LaGd3O6 (Pm)

The starting structure is that of Gd2O3 (P-3m1), with 1/4 of the Gd replaced by La in one ordered arrangement.

Method
We optimised the atoms and lattice with plane-wave PBE in our DFT code, keeping the symmetry. We then ran PBE+U (VASP; U = 6 eV on Gd f) on the result. For comparison we relaxed it with the machine-learned potential MACE-MPA-0.

Computing times, on virtual CPUs of a shared Intel Xeon (Granite Rapids) server
Method | k-points | One run
PBE (our DFT code) | 4×6×4 | 4 min on 2 CPUs
PBE+U (VASP) | 4×6×4 | not given
r2SCAN (our DFT code) | 4×6×4 | 3.8 min on 4 CPUs
MACE-MPA-0 | n/a | under 1 s on 1 CPU
One run is the wall time to compute the 10-atom cell from scratch, at fixed geometry with those k-points, plus any analysis of its bands, orbitals and charges, which differs between methods.

PBE: Without U the 4f levels lie too near the Fermi level. PBE+U: An open 4f shell can settle in one of several states. Bulk LaGd3O6 was computed with parallel spins. At its relaxed geometry under PBE, the lower of two antiparallel starts ends within 15 meV per magnetic atom, so the true order is left open.

Structure
The crystal is monoclinic (Pm). Its primitive cell in POSCAR format:
LaGd3O6
1.0
-6.0119 0 0.017
0 3.7814 0
0.0186 0 -6.6045
O La Gd
6 1 3
Direct
0.9931 0 0.0125
0.662 0 0.667
0.3578 0.5 0.8409
0.0093 0.5 0.4811
0.6435 0.5 0.168
0.3618 0 0.3268
0.236 0 0.6616
0.7407 0.5 0.8432
0.2468 0.5 0.1694
0.749 0 0.3294

Properties
Property | PBE | PBE+U | MACE-MPA-0
Band gap (eV) | 3.02 | 3.83 | n/a
Formation energy (eV/atom) | −3.400 | n/a | −3.585
Spin moment per atom (μB) | 2.10 | 2.10 | n/a
Volume per atom (Å³) | 15.01 | n/a | 15.01
Bulk modulus (GPa) | 123 | n/a | 116
Harmonic-mean hole mass (m_e) | n/a | 1.05 | n/a

In PBE the valence edge is mainly O p; the conduction edge is mainly Gd f.

Stability
At 0 K, PBE finds no imaginary vibration at the zone centre.